CsRbHfF6 (P3m1)

This crystal was built from CsRbTiF6 (P3m1; itself made from Cs2SnF6 by substitution) by replacing Ti by Hf.

How was it computed?
PBEsol: plane-wave DFT (Quantum ESPRESSO), gave the structure
G0W0@PBE: many-body GW (VASP), at the PBEsol geometry
PET-MAD-S 1.6: machine-learned potential, relaxed for itself
LAK: meta-GGA DFT (VASP), at the PBEsol geometry

Computing times, on virtual CPUs of a shared server
Method | k-points | One run
PBEsol (Quantum ESPRESSO) | 5×5×5 | 3.6 min on 2 CPUs
LAK (VASP) | 5×5×5 | not given
PBE0 (VASP) | 3×3×3 | not given
G0W0@PBE (VASP) | 2×2×2 | not given
PET-MAD-S 1.6 | n/a | under 1 s on 1 CPU
One run is the wall time to compute the 9-atom cell from scratch, at fixed geometry with those k-points, plus any analysis of its bands, orbitals and charges, which differs between methods.

The G0W0@PBE gap is rough, as its k-mesh is coarse.

Where are the atoms?
The crystal is trigonal (P3m1). Its primitive cell in extended XYZ format, in Å:
9
Lattice="6.2308 0 0 -3.1154 5.3961 0 0 0 4.911" pbc="T T T"
F 4.78 0.837 1.116
F 3.115 3.721 1.116
F 1.45 0.837 1.116
F -1.677 4.565 3.817
F 0 1.661 3.817
F 1.677 4.565 3.817
Hf 0 0 0.017
Rb 3.115 1.799 3.337
Cs 0 3.597 1.492

Hf has 6 F at 2.00 Å.

What does the calculation predict?
Property | Method and value
Band gap (eV) | PBEsol gives 7.30, G0W0@PBE gives 10.70, LAK gives 8.07
Formation energy (eV/atom) | PBEsol gives −3.479, PET-MAD-S 1.6 gives −3.725
Volume per atom (Å³) | PBEsol gives 18.35, PET-MAD-S 1.6 gives 18.28
Bulk modulus (GPa) | PET-MAD-S 1.6 gives 27
Harmonic-mean electron mass (m_e) | PBEsol gives 0.520, LAK gives 0.578

In PBEsol the gap is nearly direct; the valence edge is mainly F p; the conduction edge is mainly Cs s and Rb s.

What is known of its stability?
At 0 K, PET-MAD-S 1.6 finds no imaginary vibration in a supercell of 72 atoms.